Relaxed structures: In2Ga3AsSb4

One point defect at a time was put into In2Ga3AsSb4: Sb-on-Ga antisite (site 2 of 3); Ga vacancy (site 3 of 3); Ga-on-In antisite (next to 3 As and 1 Sb). The perfect cell has 30 atoms. Its lattice was held, and the atoms relaxed.

In2Ga3AsSb4 (Cm), relaxed in r2SCAN:
{"group": "Cm", "cell": {"a": 7.609, "b": 4.393, "c": 18.142, "beta": 98.04}, "sites": [["As", "2a", 0.3514, 0, 0.054], ["Ga", "2a", 0.1001, 0.5, 0.8006], ["Ga", "2a", 0.2016, 0, 0.6049], ["Ga", "2a", 0.3965, 0, 0.1904], ["In", "2a", 0.0024, 0, 0.0069], ["In", "2a", 0.2989, 0.5, 0.3955], ["Sb", "2a", 0.0508, 0.5, 0.6528], ["Sb", "2a", 0.1529, 0, 0.4575], ["Sb", "2a", 0.2459, 0.5, 0.2387], ["Sb", "2a", 0.4495, 0.5, 0.8487]]}

In2Ga3AsSb4 (Cm), relaxed in PBEsol:
{"group": "Cm", "cell": {"a": 7.58, "b": 4.376, "c": 18.062, "beta": 98.04}, "sites": [["As", "2a", 0.3513, 0, 0.0538], ["Ga", "2a", 0.1002, 0.5, 0.8008], ["Ga", "2a", 0.2016, 0, 0.605], ["Ga", "2a", 0.3966, 0, 0.1907], ["In", "2a", 0.0024, 0, 0.0068], ["In", "2a", 0.2989, 0.5, 0.3953], ["Sb", "2a", 0.0508, 0.5, 0.6528], ["Sb", "2a", 0.153, 0, 0.4575], ["Sb", "2a", 0.2458, 0.5, 0.2386], ["Sb", "2a", 0.4495, 0.5, 0.8487]]}

A neutral Sb-on-Ga antisite (site 2 of 3) in In2Ga3AsSb4 (Cm), 30-atom cell, spin-polarized, relaxed in r2SCAN:
30
Lattice="6.59 -3.8047 0 0 7.6095 0 -2.1967 1.2683 17.9634" pbc="T T T"
Sb 4.401 0.009 2.673
Sb 2.179 3.815 2.676
Sb -0.004 7.599 2.673
Ga 2.209 -1.255 3.49
Ga -0.005 2.519 3.49
Ga 4.371 2.549 3.488
Sb 2.401 -1.152 6.139
Sb 0.001 2.301 6.139
Sb 4.193 2.652 6.139
Ga 4.391 -2.536 7.136
Ga 2.195 1.27 7.136
Sb 0.002 5.072 7.103
Sb 2.197 1.271 9.768
Sb 4.391 5.071 9.768
Sb 0.001 5.073 10.003
In 4.34 -0.032 10.925
In 0.001 0.062 10.925
In 2.246 3.776 10.932
Sb 0.004 0.013 13.725
Sb 4.384 -0.01 13.725
Sb 2.203 3.801 13.733
Ga 4.4 2.533 14.542
Ga -0.001 2.541 14.565
Ga 2.192 6.34 14.565
As 0.005 2.538 17.014
As 4.402 2.531 16.984
As 2.198 6.336 17.014
In 2.21 1.271 17.794
In -0.006 5.076 17.805
In 4.397 5.06 17.794

A neutral Sb-on-Ga antisite (site 2 of 3) in In2Ga3AsSb4 (Cm), 30-atom cell, spin-polarized, relaxed in PBEsol:
30
Lattice="6.5641 -3.7898 0 0 7.5796 0 -2.188 1.2633 17.8842" pbc="T T T"
Sb 4.379 0.007 2.661
Sb 2.171 3.799 2.662
Sb -0.005 7.573 2.661
Ga 2.196 -1.252 3.471
Ga -0.006 2.514 3.471
Ga 4.356 2.538 3.466
Sb 2.391 -1.15 6.11
Sb 0.003 2.294 6.11
Sb 4.178 2.641 6.106
Ga 2.189 1.264 7.112
Sb 0.002 5.052 7.062
Ga 4.376 5.052 7.112
Sb 2.189 1.266 9.733
Sb 4.374 5.051 9.733
Sb 0.001 5.052 9.948
In 4.327 -0.03 10.88
In 0.001 0.058 10.88
In 2.233 3.764 10.888
Sb 0.004 0.012 13.665
Sb 4.368 -0.009 13.665
Sb 2.192 3.788 13.675
Ga -0.002 2.53 14.498
Ga 4.381 2.524 14.472
Ga 2.184 6.317 14.498
As 0.006 2.527 16.944
As 4.385 2.521 16.912
As 2.191 6.311 16.944
In 2.202 1.266 17.717
In 4.381 5.039 17.717
In -0.006 5.056 17.727

A neutral Ga vacancy (site 3 of 3) in In2Ga3AsSb4 (Cm), 30-atom cell, spin-polarized, relaxed in r2SCAN:
29
Lattice="6.59 -3.8047 0 0 7.6095 0 -2.1967 1.2683 17.9634" pbc="T T T"
In 4.407 0.003 0.006
In 2.219 3.792 0.016
In 0.004 7.596 0.006
Sb 4.402 0.215 2.857
Sb 2.389 3.694 2.875
Sb -0.182 7.494 2.857
Ga 2.201 -1.266 3.457
Ga 0.001 2.532 3.457
Sb 4.376 2.546 5.959
Sb 2.187 -1.261 6.179
Sb -0.011 2.541 6.179
Ga 2.227 1.3 6.987
Ga 4.381 5.031 6.987
Ga -0.053 5.104 6.978
Sb 2.204 1.286 9.682
Sb -0.021 5.085 9.674
Sb 4.382 5.058 9.682
In 0.001 0.007 10.84
In 4.388 -0.005 10.84
In 2.18 3.814 10.857
Sb 0.006 0.001 13.684
Sb 4.395 -0.006 13.684
Sb 2.196 3.805 13.702
Ga 2.199 -1.263 14.596
Ga -0.003 2.532 14.596
Ga 4.404 2.53 14.587
As 2.208 -1.27 17.06
As 0.007 2.528 17.06
As 4.411 2.526 17.054

A neutral Ga vacancy (site 3 of 3) in In2Ga3AsSb4 (Cm), 30-atom cell, spin-polarized, relaxed in PBEsol:
29
Lattice="6.5641 -3.7898 0 0 7.5796 0 -2.188 1.2633 17.8842" pbc="T T T"
In 4.386 0.009 0.036
In 2.208 3.778 0.041
In -0.003 7.566 0.036
Sb 4.378 0.29 2.884
Sb 2.441 3.644 2.894
Sb -0.25 7.433 2.884
Ga 2.188 -1.262 3.422
Ga -0.001 2.526 3.422
Sb 4.371 2.53 5.827
Sb 2.183 -1.26 6.141
Sb -0.005 2.529 6.141
Ga 2.241 1.3 6.926
Ga 4.371 4.989 6.926
Ga -0.061 5.088 6.925
Sb 2.2 1.284 9.62
Sb 4.364 5.032 9.62
Sb -0.02 5.065 9.618
In 0.006 0.009 10.786
In 4.371 -0.009 10.786
In 2.172 3.799 10.811
Sb 0.006 0.003 13.624
Sb 4.377 -0.006 13.624
Sb 2.185 3.791 13.65
Ga 2.19 -1.255 14.543
Ga -0.007 2.521 14.543
Ga 4.388 2.52 14.53
As 2.195 -1.259 17.011
As 0 2.518 17.011
As 4.392 2.517 17.001

A neutral Ga-on-In antisite (next to 3 As and 1 Sb) in In2Ga3AsSb4 (Cm), 30-atom cell, relaxed in r2SCAN:
30
Lattice="6.59 -3.8047 0 0 7.6095 0 -2.1967 1.2683 17.9634" pbc="T T T"
Sb 0.001 -0.001 2.578
Sb 4.394 0.001 2.71
Sb 2.196 3.804 2.71
Ga 2.18 -1.259 3.542
Ga -0.001 2.514 3.542
Ga 4.412 2.549 3.542
Sb 2.19 -1.264 6.211
Sb -0.001 2.524 6.211
Sb 4.404 2.544 6.211
Ga 4.389 -2.534 7.097
Ga 2.203 1.271 7.08
Ga 0.001 5.067 7.08
Sb 2.198 1.272 9.737
Sb -0.002 5.07 9.737
Sb 4.386 -2.532 9.76
In 0.005 -0.003 10.864
In 4.391 0.01 10.878
In 2.187 3.801 10.878
Sb 0.018 -0.01 13.696
Sb 4.395 0.017 13.705
Sb 2.183 3.795 13.705
Ga 2.222 -1.283 14.586
Ga -0.023 2.519 14.586
Ga 4.396 2.565 14.586
As 2.298 -1.327 17.048
As -0.102 2.477 17.047
As 4.394 2.654 17.047
Ga 4.393 -2.536 17.824
In 2.197 1.269 17.835
In -0.001 5.073 17.835

A neutral Ga-on-In antisite (next to 3 As and 1 Sb) in In2Ga3AsSb4 (Cm), 30-atom cell, relaxed in PBEsol:
30
Lattice="6.5641 -3.7898 0 0 7.5796 0 -2.188 1.2633 17.8842" pbc="T T T"
Sb 0.002 -0.001 2.565
Sb 4.377 0.001 2.699
Sb 2.187 3.789 2.699
Ga 2.171 -1.253 3.525
Ga -0.001 2.503 3.525
Ga 4.396 2.539 3.525
Sb 2.182 -1.26 6.183
Sb -0.002 2.513 6.183
Sb 4.387 2.535 6.183
Ga 2.194 1.266 7.048
Ga 0 5.046 7.048
Ga 4.371 -2.523 7.066
Sb 4.368 -2.522 9.719
Sb 2.189 1.268 9.694
Sb -0.003 5.05 9.694
In 0.005 -0.003 10.818
In 4.373 0.012 10.833
In 2.176 3.787 10.833
Sb 0.019 -0.011 13.635
Sb 4.379 0.017 13.645
Sb 2.175 3.779 13.645
Ga 2.212 -1.277 14.517
Ga -0.021 2.509 14.517
Ga 4.38 2.554 14.517
As 2.287 -1.32 16.975
As -0.099 2.469 16.974
As 4.377 2.641 16.974
Ga 4.375 -2.526 17.747
In 2.188 1.264 17.758
In -0.001 5.053 17.758
